Monoclinic Ir3Rh5Sn4 from first principles

This crystal was modelled from Rh2Sn (Pnma) by replacing 37.5% of the Rh by Ir in an ordered pattern.

How was it computed?
We optimised the atoms and lattice with plane-wave r2SCAN in our DFT code, keeping the symmetry. For comparison we relaxed it with the hybrid HSE06 (our DFT code) and PBEsol (our DFT code).

Computing times, on virtual CPUs of a shared AMD EPYC server
Method | k-points | One run
r2SCAN (our DFT code) | 6×8×4 | 3.7 min on 1 CPU
r2SCAN (VASP) | 6×8×4 | not given
PBEsol (our DFT code) | 6×8×4 | 2.5 min on 1 CPU
HSEsol+SOC (our DFT code) | 6×8×4 | 16 min on 16 CPUs
HSE06 (our DFT code) | 6×8×4 | 3.7 min on 8 CPUs
One run is the wall time to compute the 12-atom cell from scratch, at fixed geometry with those k-points, plus any analysis of its bands, orbitals and charges, which differs between methods.

HSE06 tends to make a metal's bands too wide and its moments too large, so a GGA is often nearer to measurement. The density of states is a broadened average over interpolated bands, and can be 20% or more from the value at the Fermi level itself.

Where are the atoms?
The crystal is monoclinic (Pm). Its primitive cell in extended XYZ format, in Å:
12
Lattice="5.595 0 0.0106 0 4.1788 0 0.0153 0 8.1263" pbc="T T T"
Rh 3.147 1.045 5.908
Rh 2.46 3.134 2.229
Rh 5.268 3.134 1.853
Rh 0.34 1.045 6.28
Rh 1.927 3.134 7.557
Ir 3.69 1.045 0.582
Ir 4.739 3.134 4.642
Ir 0.872 1.045 3.493
Sn 3.788 1.045 3.245
Sn 1.814 3.134 4.908
Sn 4.597 3.134 7.308
Sn 1.018 1.045 0.815

What does the calculation predict?
Method | Formation energy (eV/atom) | Volume per atom (Å³) | Bulk modulus (GPa) | Density of states within 0.4 eV of E_F (states/eV per atom)
r2SCAN | −0.219 | 15.83 | n/a | 0.62
HSE06 | −0.380 | 15.64 | n/a | 0.43
PBEsol | −0.221 | 15.62 | 221 | 0.66

It has no band gap in r2SCAN, and the states at the Fermi level are mainly Rh d and Ir d. It has none in HSEsol+SOC or HSE06 either.

What is known of its stability?
At 0 K, the machine-learned potential PET-MAD-S 1.6 finds no imaginary vibration in a supercell of 48 atoms.